Crystal record: V10Ga3Sn3 (P-62m)

The starting structure is that of Zr10Ga3Sb3 (P-62m), with Zr replaced by V, and Sb replaced by Sn.

VASP relaxed the atoms and the lattice in PBE, with PBE PAW potentials (V_pv, Ga_d, Sn_d), a 520 eV cutoff, Gaussian smearing of 0.1 eV and 4×4×5 k-points along the computed cell's own vectors. The spins are collinear and spin–orbit coupling is left out, so no moment has an orbital part. An atom's moment is the part within a sphere round it, so the atoms' moments needn't add up to the cell's.

Computing times, on virtual CPUs of a shared server
Method | k-points | Work | Runs | Total CPU time
PBE (VASP) | 4×4×5 | 1 cell of 16 atoms, relaxed | 4 | 3.6 h
A total includes any relaxation, mostly from another method's geometry, and further runs for band edges, spin states, other properties or references, whose cells and meshes can differ.

The PBE formation energy is against the pure elements, each relaxed by the same method, and has no fitted corrections. In a test on known compounds, such values lay typically 0.05 eV per atom from measured enthalpies, and over 0.18 in one case of ten. It doesn't show whether the crystal is stable against other compounds.

The crystal is hexagonal (P-62m). Its 16-atom cell in fractional coordinates:
a, b, c = 7.596, 7.596, 5.054 Å; α, β, γ = 90°, 90°, 120°
V 0.6667 0.3333 0.7257
V 0.3333 0.6667 0.7257
V 0.3333 0.6667 0.2743
V 0.6667 0.3333 0.2743
V 0.7359 0.7359 0.5
V 0.2641 0 0.5
V 0 0.2641 0.5
V 0.1951 0.1951 0
V 0.8049 0 0
V 0 0.8049 0
Ga 0.377 0.377 0.5
Ga 0.623 0 0.5
Ga 0 0.623 0.5
Sn 0.5866 0.5866 0
Sn 0.4134 0 0
Sn 0 0.4134 0

Spin moments in μB, in the same order of atoms:
PBE: 0.00 0.00 0.00 0.00 0.01 0.01 0.01 0.00 0.00 0.00 0.00 0.00 0.00 0.00 0.00 0.00

Net spin moment of the 16-atom cell: PBE gives 0.02 μB
Formation energy: PBE gives −0.005 eV/atom
Volume: PBE gives 15.78 Å³ per atom

In PBE the state given has no atom with a moment of 0.1 μB or more, and no gap or one of under 0.1 eV. Its spins started with sizes of 2.5 μB on V. The crystal was first relaxed from a start with parallel spins, and two other patterns of signs were then tried at that geometry. Both ended with much the same moments as the first. An order that wasn't tried may lie lower. The relaxation kept the symmetry of the atoms and their starting spins. Any distortions of under 0.02 Å were then averaged out.